Relaxed structures: NiMnSb

In NiMnSb, every Ni atom was replaced by Cu or Pd. Each began in the structure of NiMnSb, and the atoms and the lattice relaxed within its symmetry.

CuMnSb (F-43m), spin-polarized, not the ground state, relaxed in PBE (VASP):
{"group": "F-43m", "cell": {"a": 6.088}, "sites": [["Cu", "4a", 0, 0, 0], ["Mn", "4d", 0.25, 0.25, 0.75], ["Sb", "4c", 0.25, 0.25, 0.25]]}

PdMnSb (F-43m), held on the lattice of NiMnSb, spin-polarized, relaxed in PBE (VASP):
{"group": "F-43m", "cell": {"a": 5.909}, "sites": [["Mn", "4d", 0.25, 0.25, 0.75], ["Pd", "4a", 0, 0, 0], ["Sb", "4c", 0.25, 0.25, 0.25]]}
